Relaxed structures: Cr3GaN

Biaxial strain was applied to Cr3GaN in the (001) plane. Positive strain is tensile. Indices refer to the conventional cell of the ordered crystal (Pm-3m). The atoms and the rest of the lattice relaxed, so that the only stress is the imposed one.

Cr3GaN (Pm-3m), relaxed in PBE (VASP):
{"group": "Pm-3m", "cell": {"a": 3.822}, "sites": [["Cr", "3c", 0, 0.5, 0.5], ["Ga", "1a", 0, 0, 0], ["N", "1b", 0.5, 0.5, 0.5]]}

Cr3GaN (Pm-3m), -1.2% biaxial strain in the (001) plane, relaxed in PBE (VASP):
{"group": "P4/mmm", "cell": {"a": 3.776, "c": 3.844}, "sites": [["Cr", "1c", 0.5, 0.5, 0], ["Cr", "2e", 0, 0.5, 0.5], ["Ga", "1a", 0, 0, 0], ["N", "1d", 0.5, 0.5, 0.5]]}

Cr3GaN (Pm-3m), -1.2% biaxial strain in the (001) plane, relaxed in PBEsol (Quantum ESPRESSO):
{"group": "P4/mmm", "cell": {"a": 3.731, "c": 3.799}, "sites": [["Cr", "1c", 0.5, 0.5, 0], ["Cr", "2e", 0, 0.5, 0.5], ["Ga", "1a", 0, 0, 0], ["N", "1d", 0.5, 0.5, 0.5]]}

Cr3GaN (Pm-3m), -1.2% biaxial strain in the (001) plane, relaxed in r2SCAN (VASP):
{"group": "P4/mmm", "cell": {"a": 3.757, "c": 3.827}, "sites": [["Cr", "1c", 0.5, 0.5, 0], ["Cr", "2e", 0, 0.5, 0.5], ["Ga", "1a", 0, 0, 0], ["N", "1d", 0.5, 0.5, 0.5]]}

Cr3GaN (Pm-3m), -2.4% biaxial strain in the (001) plane, relaxed in PBE (VASP):
{"group": "P4/mmm", "cell": {"a": 3.73, "c": 3.87}, "sites": [["Cr", "1c", 0.5, 0.5, 0], ["Cr", "2e", 0, 0.5, 0.5], ["Ga", "1a", 0, 0, 0], ["N", "1d", 0.5, 0.5, 0.5]]}

Cr3GaN (Pm-3m), -2.4% biaxial strain in the (001) plane, relaxed in PBEsol (Quantum ESPRESSO):
{"group": "P4/mmm", "cell": {"a": 3.686, "c": 3.822}, "sites": [["Cr", "1c", 0.5, 0.5, 0], ["Cr", "2e", 0, 0.5, 0.5], ["Ga", "1a", 0, 0, 0], ["N", "1d", 0.5, 0.5, 0.5]]}

Cr3GaN (Pm-3m), -2.4% biaxial strain in the (001) plane, relaxed in r2SCAN (VASP):
{"group": "P4/mmm", "cell": {"a": 3.712, "c": 3.853}, "sites": [["Cr", "1c", 0.5, 0.5, 0], ["Cr", "2e", 0, 0.5, 0.5], ["Ga", "1a", 0, 0, 0], ["N", "1d", 0.5, 0.5, 0.5]]}

Cr3GaN (Pm-3m), -3.6% biaxial strain in the (001) plane, relaxed in PBE (VASP):
{"group": "P4/mmm", "cell": {"a": 3.684, "c": 3.897}, "sites": [["Cr", "1c", 0.5, 0.5, 0], ["Cr", "2e", 0, 0.5, 0.5], ["Ga", "1a", 0, 0, 0], ["N", "1d", 0.5, 0.5, 0.5]]}

Cr3GaN (Pm-3m), -3.6% biaxial strain in the (001) plane, relaxed in PBEsol (Quantum ESPRESSO):
{"group": "P4/mmm", "cell": {"a": 3.641, "c": 3.849}, "sites": [["Cr", "1c", 0.5, 0.5, 0], ["Cr", "2e", 0, 0.5, 0.5], ["Ga", "1a", 0, 0, 0], ["N", "1d", 0.5, 0.5, 0.5]]}

Cr3GaN (Pm-3m), -3.6% biaxial strain in the (001) plane, relaxed in r2SCAN (VASP):
{"group": "P4/mmm", "cell": {"a": 3.666, "c": 3.879}, "sites": [["Cr", "1c", 0.5, 0.5, 0], ["Cr", "2e", 0, 0.5, 0.5], ["Ga", "1a", 0, 0, 0], ["N", "1d", 0.5, 0.5, 0.5]]}

Cr3GaN (Pm-3m), -3.6% biaxial strain in the (001) plane, other dimensions held, relaxed in PBE (VASP):
{"group": "P4/mmm", "cell": {"a": 3.684, "c": 3.822}, "sites": [["Cr", "1c", 0.5, 0.5, 0], ["Cr", "2e", 0, 0.5, 0.5], ["Ga", "1a", 0, 0, 0], ["N", "1d", 0.5, 0.5, 0.5]]}

Cr3GaN (Pm-3m), -3.6% biaxial strain in the (001) plane, other dimensions held, relaxed in PBEsol (Quantum ESPRESSO):
{"group": "P4/mmm", "cell": {"a": 3.641, "c": 3.777}, "sites": [["Cr", "1c", 0.5, 0.5, 0], ["Cr", "2e", 0, 0.5, 0.5], ["Ga", "1a", 0, 0, 0], ["N", "1d", 0.5, 0.5, 0.5]]}

Cr3GaN (Pm-3m), -3.6% biaxial strain in the (001) plane, other dimensions held, relaxed in r2SCAN (VASP):
{"group": "P4/mmm", "cell": {"a": 3.666, "c": 3.803}, "sites": [["Cr", "1c", 0.5, 0.5, 0], ["Cr", "2e", 0, 0.5, 0.5], ["Ga", "1a", 0, 0, 0], ["N", "1d", 0.5, 0.5, 0.5]]}
